Computed properties of Li2BiSbTe4 (P2/m)

Li2BiSbTe4 was built from Li2BiSbS4 (P2/m) by replacing S by Te.

Method
Our DFT code relaxed the cell in r2SCAN, with our DFT code's soft PAW datasets, plane waves to 500 eV, Gaussian smearing of 0.02 eV. That geometry also served for the hybrid HSE06 (our DFT code) and the hybrid HISS+SOC (our DFT code). A copy was also relaxed with PBEsol (our DFT code).

Computing times, on virtual CPUs of a shared AMD EPYC server
Method | k-points | One run
r2SCAN (our DFT code) | 4×6×4 | 67 s on 1 CPU
PBEsol (our DFT code) | 4×6×4 | 38 s on 1 CPU
r2SCAN+D3(BJ) (our DFT code) | 4×6×4 | 29 s on 1 CPU
TASK (VASP) | 4×6×4 | not given
HSE06 (our DFT code) | 2×3×2 | 37 s on 1 CPU
HISS+SOC (our DFT code) | 2×3×2 | 1.9 min on 2 CPUs
One run is the wall time to compute the 8-atom cell from scratch, at fixed geometry with those k-points, plus any analysis of its bands, orbitals and charges, which differs between methods.

HISS is a doubly range-separated hybrid on PBE, with exact exchange only at middle range.

Structure
data_Li2BiSbTe4
_symmetry_space_group_name_H-M 'P2/m'
_symmetry_Int_Tables_number 10
_cell_length_a 7.54
_cell_length_b 4.364
_cell_length_c 7.557
_cell_angle_alpha 90
_cell_angle_beta 109.48
_cell_angle_gamma 90
loop_
_atom_site_label
_atom_site_fract_x
_atom_site_fract_y
_atom_site_fract_z
Li1 0 0 0
Li2 0 0.5 0.5
Te1 0.2409 0 0.7418
Te2 0.244 0.5 0.2532
Sb1 0.5 0 0.5
Bi1 0.5 0.5 0

Li has 6 Te at 3.03 to 3.08 Å; Bi has 6 Te at 3.14 Å; Sb has 6 Te at 3.09 Å.

Properties
Property | Method and value
Band gap (eV) | r2SCAN gives 1.13, HSE06 gives 1.32, PBEsol gives 0.80, HISS+SOC gives 0.71
Formation energy (eV/atom) | r2SCAN gives −0.550, PBEsol gives −0.481
Volume per atom (Å³) | r2SCAN gives 29.31, PBEsol gives 27.91
Bulk modulus (GPa) | PBEsol gives 35
Harmonic-mean electron mass (m_e) | r2SCAN gives 0.190, PBEsol gives 0.155
Harmonic-mean hole mass (m_e) | PBEsol gives 0.69
Shear modulus (GPa) | PBEsol gives 21

In r2SCAN the gap is nearly direct; the valence edge is mainly Te p; the conduction edge is mainly Sb p and Te s.

Stability
At 0 K, r2SCAN finds a vibration that is very soft or unstable, though PBEsol finds no imaginary vibration at the zone centre.